Crystal record: CuNiTe2 (R-3m)

CuNiTe2 was built from MnNiTe2 (R-3m; itself made from MnS by substitution) by replacing Mn by Cu.

Method
VASP relaxed the cell in PBEsol, with PBE PAW potentials (Ni, Cu, Te), a 500 eV cutoff, Gaussian smearing of 0.1 eV. A copy was also relaxed with the machine-learned potential PET-OMat-S.

Computing times, on virtual CPUs of a shared server
Method | k-points | One run
PBEsol (VASP) | 12×12×12 | 4 min on 1 CPU
PET-OMat-S | n/a | under 1 s on 1 CPU
One run is the wall time to compute the 4-atom cell from scratch, at fixed geometry with those k-points, plus any analysis of its bands, orbitals and charges, which differs between methods.

The density of states is a broadened average over interpolated bands, and can be 20% or more from the value at the Fermi level itself. The properties listed below are for a state with no moment on Ni. The Fermi velocity is from interpolated bands, which at times puts it 10 to 20% too low.

Properties
Property | PBEsol | PET-OMat-S
Formation energy (eV/atom) | −0.065 | −0.040
Volume per atom (Å³) | 18.75 | 19.60
Bulk modulus (GPa) | n/a | 79
Density of states at E_F (states/eV per atom) | 0.64 | n/a
Mean Fermi velocity (10⁵ m/s) | 6.5 | n/a

It has no band gap in PBEsol, and the states at the Fermi level are mainly Ni d and Te p. Local-orbital vdW-DF in the program SIESTA disagrees on the volume per atom, giving 22.02 Å³.

Stability
At 0 K, PET-OMat-S finds no imaginary vibration in a supercell of 32 atoms.

Structure
data_CuNiTe2
_symmetry_space_group_name_H-M 'R-3m'
_symmetry_Int_Tables_number 166
_cell_length_a 3.744
_cell_length_b 3.744
_cell_length_c 18.539
_cell_angle_alpha 90
_cell_angle_beta 90
_cell_angle_gamma 120
loop_
_atom_site_label
_atom_site_fract_x
_atom_site_fract_y
_atom_site_fract_z
Cu1 0 0 0.5
Ni1 0 0 0
Te1 0 0 0.2556